Relaxed structures: HfZrO4

Shear strain was applied to HfZrO4 between [001] and [010]. The strain is the decrease of the right angle between them, in hundredths of a radian. Indices refer to the conventional cell of the ordered crystal (P21/c). On the tetragonal axes of the simpler crystal in which Zr and Hf aren't told apart, [001] is of the type <101> and [010] is of the type <100>. Only the atoms relaxed in the strained cells.

HfZrO4 (P21/c), +1.12% shear strain between [001] and [010], relaxed in LDA (VASP):
{"group": "P-1", "cell": {"a": 4.798, "b": 5.768, "c": 5.769, "alpha": 67.5, "beta": 89.75, "gamma": 89.36}, "sites": [["Hf", "1a", 0, 0, 0], ["Hf", "1e", 0.5, 0.5, 0], ["O", "2i", 0.1922, 0.1493, 0.6556], ["O", "2i", 0.1968, 0.655, 0.151], ["O", "2i", 0.3029, 0.156, 0.1495], ["O", "2i", 0.3074, 0.6504, 0.6543], ["Zr", "1f", 0.5, 0, 0.5], ["Zr", "1g", 0, 0.5, 0.5]]}

HfZrO4 (P21/c), +2.25% shear strain between [001] and [010], relaxed in LDA (VASP):
{"group": "P-1", "cell": {"a": 4.799, "b": 5.768, "c": 5.769, "alpha": 67.5, "beta": 89.51, "gamma": 88.71}, "sites": [["Hf", "1a", 0, 0, 0], ["Hf", "1e", 0.5, 0.5, 0], ["O", "2i", 0.192, 0.1488, 0.6563], ["O", "2i", 0.1967, 0.6545, 0.1518], ["O", "2i", 0.3027, 0.1565, 0.1489], ["O", "2i", 0.3072, 0.6509, 0.6538], ["Zr", "1f", 0.5, 0, 0.5], ["Zr", "1g", 0, 0.5, 0.5]]}

HfZrO4 (P21/c), +3.38% shear strain between [001] and [010], relaxed in LDA (VASP):
{"group": "P-1", "cell": {"a": 4.799, "b": 5.769, "c": 5.769, "alpha": 67.49, "beta": 89.26, "gamma": 88.06}, "sites": [["Hf", "1a", 0, 0, 0], ["Hf", "1e", 0.5, 0.5, 0], ["O", "2i", 0.1914, 0.1481, 0.6569], ["O", "2i", 0.1961, 0.6538, 0.1524], ["O", "2i", 0.303, 0.1568, 0.148], ["O", "2i", 0.3074, 0.6512, 0.653], ["Zr", "1f", 0.5, 0, 0.5], ["Zr", "1g", 0, 0.5, 0.5]]}
